Relaxed structures: V2MoO8

Biaxial strain was applied to V2MoO8 in the (001) plane. Positive strain is tensile. The atoms and the rest of the lattice relaxed, so that the only stress is the imposed one.

V2MoO8 (Cmm2), relaxed in LDA (SIESTA):
{"group": "Cmm2", "cell": {"a": 3.648, "b": 19.095, "c": 3.879}, "sites": [["Mo", "2a", 0, 0, 0.0403], ["O", "2a", 0, 0, 0.5935], ["O", "2b", 0, 0.5, 0.122], ["O", "4e", 0, 0.0983, 0.0969], ["O", "4e", 0, 0.189, 0.5959], ["O", "4e", 0, 0.2914, 0.0885], ["V", "4e", 0, 0.1888, 0.0094]]}

V2MoO8 (Cmm2), -2% biaxial strain in the (001) plane, relaxed in r2SCAN (our DFT code) (doubtful: two programs disagree under PBEsol):
{"group": "Cmm2", "cell": {"a": 3.569, "b": 18.763, "c": 4.359}, "sites": [["Mo", "2a", 0, 0, 0.9854], ["O", "2a", 0, 0, 0.3716], ["O", "2b", 0, 0.5, 0.8673], ["O", "4e", 0, 0.0982, 0.8937], ["O", "4e", 0, 0.1833, 0.379], ["O", "4e", 0, 0.2912, 0.9285], ["V", "4e", 0, 0.1871, 0.0181]]}

V2MoO8 (Cmm2), -2% biaxial strain in the (001) plane, relaxed in PBEsol (our DFT code) (doubtful: two programs disagree under PBEsol):
{"group": "Cmm2", "cell": {"a": 3.575, "b": 18.773, "c": 4.3}, "sites": [["Mo", "2a", 0, 0, 0.0166], ["O", "2a", 0, 0, 0.6236], ["O", "2b", 0, 0.5, 0.1323], ["O", "4e", 0, 0.0983, 0.1047], ["O", "4e", 0, 0.1844, 0.6175], ["O", "4e", 0, 0.2912, 0.075], ["V", "4e", 0, 0.1876, 0.985]]}

V2MoO8 (Cmm2), -2% biaxial strain in the (001) plane, relaxed in LDA (SIESTA) (doubtful: it relaxed to a cell whose proportions differ from the given one's by over 8%):
{"group": "Cmm2", "cell": {"a": 3.575, "b": 18.717, "c": 3.965}, "sites": [["Mo", "2a", 0, 0, 0.9703], ["O", "2a", 0, 0, 0.4035], ["O", "2b", 0, 0.5, 0.8624], ["O", "4e", 0, 0.0986, 0.896], ["O", "4e", 0, 0.1885, 0.404], ["O", "4e", 0, 0.292, 0.9122], ["V", "4e", 0, 0.1888, 0.0011]]}

V2MoO8 (Cmm2), -1% biaxial strain in the (001) plane, relaxed in r2SCAN (our DFT code) (doubtful: two programs disagree under PBEsol):
{"group": "Cmm2", "cell": {"a": 3.605, "b": 18.955, "c": 4.237}, "sites": [["Mo", "2a", 0, 0, 0.9828], ["O", "2a", 0, 0, 0.3807], ["O", "2b", 0, 0.5, 0.8736], ["O", "4e", 0, 0.098, 0.8972], ["O", "4e", 0, 0.185, 0.3823], ["O", "4e", 0, 0.291, 0.9231], ["V", "4e", 0, 0.1874, 0.0102]]}

V2MoO8 (Cmm2), -1% biaxial strain in the (001) plane, relaxed in PBEsol (our DFT code) (doubtful: two programs disagree under PBEsol):
{"group": "Cmm2", "cell": {"a": 3.612, "b": 18.965, "c": 4.161}, "sites": [["Mo", "2a", 0, 0, 0.9789], ["O", "2a", 0, 0, 0.387], ["O", "2b", 0, 0.5, 0.8739], ["O", "4e", 0, 0.098, 0.8992], ["O", "4e", 0, 0.1861, 0.387], ["O", "4e", 0, 0.2911, 0.9195], ["V", "4e", 0, 0.188, 0.0058]]}

V2MoO8 (Cmm2), -1% biaxial strain in the (001) plane, relaxed in LDA (SIESTA) (doubtful: it relaxed to a cell whose proportions differ from the given one's by over 8%):
{"group": "Cmm2", "cell": {"a": 3.612, "b": 18.908, "c": 3.914}, "sites": [["Mo", "2a", 0, 0, 0.9668], ["O", "2a", 0, 0, 0.4074], ["O", "2b", 0, 0.5, 0.8723], ["O", "4e", 0, 0.0984, 0.9003], ["O", "4e", 0, 0.189, 0.4033], ["O", "4e", 0, 0.2918, 0.9104], ["V", "4e", 0, 0.1888, 0.9942]]}

V2MoO8 (Cmm2), +1% biaxial strain in the (001) plane, relaxed in r2SCAN (our DFT code) (doubtful: two programs disagree under PBEsol):
{"group": "Cmm2", "cell": {"a": 3.678, "b": 19.338, "c": 4.075}, "sites": [["Mo", "2a", 0, 0, 0.9755], ["O", "2a", 0, 0, 0.3919], ["O", "2b", 0, 0.5, 0.8858], ["O", "4e", 0, 0.0977, 0.9037], ["O", "4e", 0, 0.1868, 0.3862], ["O", "4e", 0, 0.2906, 0.9171], ["V", "4e", 0, 0.1877, 0.9979]]}

V2MoO8 (Cmm2), +1% biaxial strain in the (001) plane, relaxed in PBEsol (our DFT code) (doubtful: two programs disagree under PBEsol):
{"group": "Cmm2", "cell": {"a": 3.685, "b": 19.348, "c": 4.009}, "sites": [["Mo", "2a", 0, 0, 0.9701], ["O", "2a", 0, 0, 0.397], ["O", "2b", 0, 0.5, 0.8873], ["O", "4e", 0, 0.0977, 0.9052], ["O", "4e", 0, 0.1874, 0.3906], ["O", "4e", 0, 0.2906, 0.9149], ["V", "4e", 0, 0.1881, 0.9936]]}

V2MoO8 (Cmm2), +1% biaxial strain in the (001) plane, relaxed in LDA (SIESTA):
{"group": "Cmm2", "cell": {"a": 3.685, "b": 19.29, "c": 3.842}, "sites": [["Mo", "2a", 0, 0, 0.9568], ["O", "2a", 0, 0, 0.4101], ["O", "2b", 0, 0.5, 0.8888], ["O", "4e", 0, 0.0981, 0.9058], ["O", "4e", 0, 0.1891, 0.4031], ["O", "4e", 0, 0.2909, 0.91], ["V", "4e", 0, 0.1887, 0.9847]]}

V2MoO8 (Cmm2), +2% biaxial strain in the (001) plane, relaxed in r2SCAN (our DFT code) (doubtful: two programs disagree under PBEsol):
{"group": "Cmm2", "cell": {"a": 3.714, "b": 19.529, "c": 4.021}, "sites": [["Mo", "2a", 0, 0, 0.9722], ["O", "2a", 0, 0, 0.3952], ["O", "2b", 0, 0.5, 0.8918], ["O", "4e", 0, 0.0975, 0.9059], ["O", "4e", 0, 0.1872, 0.3871], ["O", "4e", 0, 0.2902, 0.9156], ["V", "4e", 0, 0.1877, 0.9932]]}

V2MoO8 (Cmm2), +2% biaxial strain in the (001) plane, relaxed in PBEsol (our DFT code) (doubtful: two programs disagree under PBEsol):
{"group": "Cmm2", "cell": {"a": 3.721, "b": 19.54, "c": 3.961}, "sites": [["Mo", "2a", 0, 0, 0.0337], ["O", "2a", 0, 0, 0.6002], ["O", "2b", 0, 0.5, 0.1065], ["O", "4e", 0, 0.0976, 0.0929], ["O", "4e", 0, 0.1875, 0.6085], ["O", "4e", 0, 0.2902, 0.0861], ["V", "4e", 0, 0.188, 0.0109]]}

V2MoO8 (Cmm2), +2% biaxial strain in the (001) plane, relaxed in LDA (SIESTA):
{"group": "Cmm2", "cell": {"a": 3.721, "b": 19.481, "c": 3.814}, "sites": [["Mo", "2a", 0, 0, 0.9496], ["O", "2a", 0, 0, 0.4089], ["O", "2b", 0, 0.5, 0.8928], ["O", "4e", 0, 0.0979, 0.9076], ["O", "4e", 0, 0.1889, 0.4044], ["O", "4e", 0, 0.2904, 0.9115], ["V", "4e", 0, 0.1885, 0.9823]]}

V2MoO8 (Cmm2), +2% biaxial strain in the (001) plane, other dimensions held, relaxed in r2SCAN (our DFT code) (doubtful: two programs disagree under PBEsol):
{"group": "Cmm2", "cell": {"a": 3.714, "b": 19.529, "c": 4.145}, "sites": [["Mo", "2a", 0, 0, 0.9772], ["O", "2a", 0, 0, 0.3859], ["O", "2b", 0, 0.5, 0.8924], ["O", "4e", 0, 0.0975, 0.9065], ["O", "4e", 0, 0.1865, 0.3794], ["O", "4e", 0, 0.29, 0.9195], ["V", "4e", 0, 0.1876, 0.9983]]}

V2MoO8 (Cmm2), +2% biaxial strain in the (001) plane, other dimensions held, relaxed in PBEsol (our DFT code) (doubtful: two programs disagree under PBEsol):
{"group": "Cmm2", "cell": {"a": 3.721, "b": 19.54, "c": 4.071}, "sites": [["Mo", "2a", 0, 0, 0.0278], ["O", "2a", 0, 0, 0.6082], ["O", "2b", 0, 0.5, 0.106], ["O", "4e", 0, 0.0976, 0.0926], ["O", "4e", 0, 0.187, 0.6159], ["O", "4e", 0, 0.29, 0.0831], ["V", "4e", 0, 0.1879, 0.0061]]}

V2MoO8 (Cmm2), +2% biaxial strain in the (001) plane, other dimensions held, relaxed in LDA (SIESTA):
{"group": "Cmm2", "cell": {"a": 3.721, "b": 19.481, "c": 3.876}, "sites": [["Mo", "2a", 0, 0, 0.9573], ["O", "2a", 0, 0, 0.4076], ["O", "2b", 0, 0.5, 0.8948], ["O", "4e", 0, 0.0979, 0.9073], ["O", "4e", 0, 0.1887, 0.3987], ["O", "4e", 0, 0.2903, 0.9113], ["V", "4e", 0, 0.1884, 0.9843]]}
